Relaxed structures from a DFT study of P on O's site in SnO2 (P42/mnm)

They can include metastable forms and reference structures, such as a clean host or a free molecule. Learned potentials proposed many of the starting structures, and made any amorphous part.

A periodic cell (O47PSn24, charge +1), relaxed in DD-RSH-CAM:
72
Lattice="9.5187 0 0 0 9.5187 0 0 0 9.6027" pbc="T T T"
Sn 4.929 0.109 0
P 1.936 0.672 0
O 6.367 1.472 0
O 8.08 3.323 0
O 3.289 3.367 0
Sn 0.027 4.75 0
Sn 4.739 4.777 0
O 6.229 6.147 0
O 1.552 6.281 0
O 7.916 7.984 0
O 2.899 8.829 0.001
Sn 9.242 9.389 0
O 8.575 0.918 1.622
Sn 7.156 2.426 1.624
O 0.95 3.821 1.584
O 5.651 3.848 1.609
O 8.649 5.683 1.599
O 3.843 5.774 1.59
Sn 7.104 7.059 1.628
O 5.626 8.514 1.565
O 4.121 1.067 1.651
Sn 2.491 2.405 1.676
Sn 2.275 7.102 1.702
O 0.75 8.406 1.701
O 1.498 1.419 3.226
O 6.292 1.44 3.216
O 3.298 3.345 3.246
O 8.063 3.321 3.205
Sn 0.014 4.728 3.214
Sn 4.759 4.776 3.214
O 6.228 6.179 3.219
O 3.264 8.102 3.177
O 7.99 8.065 3.197
Sn 4.816 9.513 3.208
Sn 9.502 9.508 3.215
O 1.494 6.138 3.267
O 3.889 0.922 4.801
O 8.62 0.928 4.801
Sn 2.374 2.335 4.801
Sn 7.149 2.385 4.801
O 0.905 3.784 4.801
O 5.676 3.835 4.801
O 3.872 5.733 4.801
O 8.615 5.67 4.801
Sn 7.162 7.122 4.801
Sn 2.397 7.165 4.801
O 5.661 8.548 4.801
O 0.888 8.556 4.801
O 1.493 6.138 6.336
O 1.498 1.419 6.377
O 6.292 1.44 6.387
O 3.298 3.345 6.356
O 8.064 3.32 6.397
Sn 0.014 4.727 6.388
Sn 4.759 4.777 6.388
O 6.228 6.179 6.384
O 3.264 8.101 6.426
O 7.99 8.065 6.406
Sn 4.816 9.512 6.394
Sn 9.503 9.508 6.387
Sn 2.492 2.406 7.926
Sn 2.275 7.101 7.901
O 0.75 8.405 7.902
O 8.576 0.918 7.98
O 4.12 1.066 7.951
Sn 7.156 2.426 7.978
O 0.95 3.82 8.019
O 5.652 3.848 7.994
O 8.649 5.683 8.003
O 3.843 5.774 8.013
Sn 7.104 7.059 7.974
O 5.627 8.514 8.038

A periodic cell (O47PSn24, net moment 1 μB), relaxed in DD-RSH-CAM:
72
Lattice="9.5187 0 0 0 9.5187 0 0 0 9.6027" pbc="T T T"
P 1.595 1.188 0
O 6.261 1.443 0
O 8.092 3.28 0
O 3.355 3.396 0
Sn 0.006 4.77 0
Sn 4.779 4.784 0
O 1.473 6.218 0
O 6.213 6.178 0
O 7.922 7.941 0
O 3.271 8.101 0
Sn 9.258 9.314 0
Sn 4.795 9.517 0
O 8.516 0.851 1.63
O 3.972 0.972 1.63
Sn 7.138 2.379 1.611
O 5.686 3.84 1.619
O 0.95 3.898 1.615
O 3.863 5.7 1.623
O 8.587 5.673 1.603
Sn 2.374 7.134 1.611
Sn 7.09 7.073 1.641
O 0.818 8.473 1.643
O 5.678 8.555 1.601
Sn 2.506 2.52 1.711
O 1.476 1.46 3.224
O 6.243 1.461 3.221
O 8.079 3.298 3.196
Sn 0.009 4.77 3.21
Sn 4.79 4.781 3.219
O 1.489 6.199 3.22
O 6.233 6.201 3.237
O 8.038 8.047 3.196
O 3.291 8.081 3.194
Sn 0.008 9.508 3.204
Sn 4.786 9.515 3.208
O 3.334 3.345 3.286
O 3.862 0.923 4.801
O 8.614 0.911 4.801
Sn 2.348 2.333 4.801
Sn 7.164 2.381 4.801
O 0.918 3.833 4.801
O 5.713 3.852 4.801
O 3.88 5.718 4.801
O 8.608 5.686 4.801
Sn 2.393 7.148 4.801
Sn 7.172 7.162 4.801
O 0.913 8.582 4.801
O 5.683 8.583 4.801
O 3.334 3.345 6.316
O 1.476 1.46 6.378
O 6.243 1.461 6.381
O 8.08 3.298 6.407
Sn 0.01 4.769 6.393
Sn 4.789 4.781 6.383
O 1.489 6.2 6.382
O 6.233 6.2 6.365
O 8.038 8.047 6.406
O 3.292 8.08 6.408
Sn 0.008 9.508 6.399
Sn 4.786 9.515 6.393
Sn 2.507 2.52 7.892
O 8.516 0.851 7.972
O 3.972 0.972 7.972
Sn 7.138 2.379 7.991
O 5.686 3.84 7.984
O 0.951 3.898 7.989
O 3.863 5.7 7.979
O 8.587 5.673 7.999
Sn 2.374 7.134 7.992
Sn 7.09 7.073 7.961
O 0.818 8.473 7.96
O 5.678 8.555 8.001

A periodic cell (O47PSn24, charge -1), relaxed in DD-RSH-CAM:
72
Lattice="9.5187 0 0 0 9.5187 0 0 0 9.6027" pbc="T T T"
Sn 4.718 0.038 0.001
P 1.855 0.938 -0.001
O 6.261 1.441 -0.001
O 8.069 3.29 0
O 3.335 3.429 -0.001
Sn 4.77 4.796 0
Sn 9.502 4.775 0
O 1.46 6.209 0
O 6.223 6.188 0
O 3.364 7.964 0
O 7.963 7.997 0
Sn 9.297 9.421 -0.001
Sn 7.121 2.376 1.612
O 5.688 3.846 1.617
O 0.917 3.902 1.614
O 3.858 5.696 1.633
O 8.578 5.692 1.606
Sn 2.367 7.128 1.611
Sn 7.097 7.112 1.628
O 5.671 8.564 1.593
O 8.514 0.872 1.652
O 4.07 1.041 1.686
Sn 2.438 2.485 1.667
O 0.796 8.434 1.679
Sn 4.805 -0.001 3.212
O 1.462 1.449 3.241
O 6.274 1.456 3.243
O 8.07 3.319 3.195
Sn 0.004 4.778 3.208
Sn 4.773 4.766 3.214
O 1.499 6.186 3.228
O 6.226 6.199 3.224
O 3.294 8.085 3.193
O 8.019 8.058 3.211
Sn 0.007 9.502 3.208
O 3.293 3.344 3.255
O 3.872 0.927 4.801
O 8.62 0.912 4.801
Sn 2.356 2.341 4.801
Sn 7.182 2.391 4.801
O 0.902 3.832 4.801
O 5.693 3.842 4.801
O 3.876 5.712 4.801
O 8.604 5.692 4.8
Sn 7.15 7.142 4.801
Sn 2.4 7.154 4.801
O 0.905 8.563 4.801
O 5.676 8.571 4.802
O 3.292 3.344 6.348
Sn 4.804 -0.001 6.391
O 1.461 1.45 6.36
O 6.271 1.458 6.36
O 8.07 3.319 6.407
Sn 0.003 4.779 6.394
Sn 4.773 4.766 6.389
O 1.498 6.187 6.374
O 6.226 6.198 6.378
O 3.294 8.083 6.409
O 8.019 8.057 6.391
Sn 0.007 9.502 6.394
O 8.512 0.871 7.95
O 4.064 1.037 7.918
Sn 2.433 2.487 7.934
O 0.798 8.436 7.924
Sn 7.121 2.377 7.99
O 5.689 3.847 7.986
O 0.916 3.904 7.988
O 3.859 5.696 7.969
O 8.578 5.692 7.997
Sn 2.368 7.128 7.992
Sn 7.097 7.112 7.975
O 5.671 8.564 8.01

A periodic cell (O47PSn24, charge +5), relaxed in r2SCAN:
72
Lattice="9.5187 0 0 0 9.5187 0 0 0 9.6027" pbc="T T T"
O 1.04 8.732 1.285
O 3.876 0.957 1.547
O 5.745 8.594 1.531
O 0.94 3.775 1.569
O 5.582 3.836 1.577
O 8.627 5.624 1.586
O 3.849 5.7 1.575
Sn 7.106 6.991 1.611
O 8.658 1.107 1.656
Sn 2.487 2.464 1.695
Sn 7.131 2.592 1.676
Sn 2.348 7.005 1.657
O 1.515 1.402 3.14
O 6.222 1.475 3.142
O 3.275 8.101 3.114
O 8.138 8.074 3.083
Sn 9.511 0.055 3.206
Sn 0.024 4.742 3.218
Sn 4.764 4.805 3.229
O 6.227 6.23 3.234
O 1.4 6.262 3.226
Sn 4.802 9.509 3.182
O 3.33 3.35 3.25
O 8.055 3.364 3.256
O 3.851 0.884 4.785
O 8.588 0.953 4.787
Sn 2.404 2.34 4.785
Sn 7.091 2.368 4.786
O 0.949 3.79 4.785
O 5.674 3.846 4.784
O 8.643 5.724 4.787
O 3.823 5.757 4.783
Sn 2.406 7.215 4.785
Sn 7.238 7.188 4.783
O 0.936 8.644 4.787
O 5.748 8.608 4.784
O 3.331 3.348 6.32
O 8.056 3.363 6.317
Sn 4.763 4.805 6.337
O 6.226 6.23 6.332
O 1.404 6.258 6.343
Sn 9.51 0.055 6.369
O 1.512 1.405 6.431
O 6.225 1.473 6.429
Sn 0.026 4.74 6.354
Sn 4.803 9.509 6.387
O 3.276 8.102 6.456
O 8.138 8.074 6.485
O 8.661 1.107 7.921
Sn 2.489 2.462 7.877
Sn 7.131 2.592 7.897
Sn 2.349 7.003 7.913
O 3.879 0.958 8.021
O 0.942 3.774 8.003
O 5.582 3.836 7.99
O 8.628 5.624 7.984
O 3.849 5.698 7.992
Sn 7.106 6.99 7.955
O 5.745 8.594 8.038
O 1.038 8.726 8.285
Sn 4.839 0.052 9.586
Sn 8.211 0.218 9.589
O 6.468 1.346 9.587
O 3.236 3.239 9.587
O 8.049 3.308 9.588
Sn 0.026 4.734 9.587
Sn 4.711 4.756 9.585
O 6.193 6.148 9.584
O 1.516 6.199 9.586
O 8.114 7.833 9.585
O 3.045 8.379 9.586
P 1.709 9.379 9.584
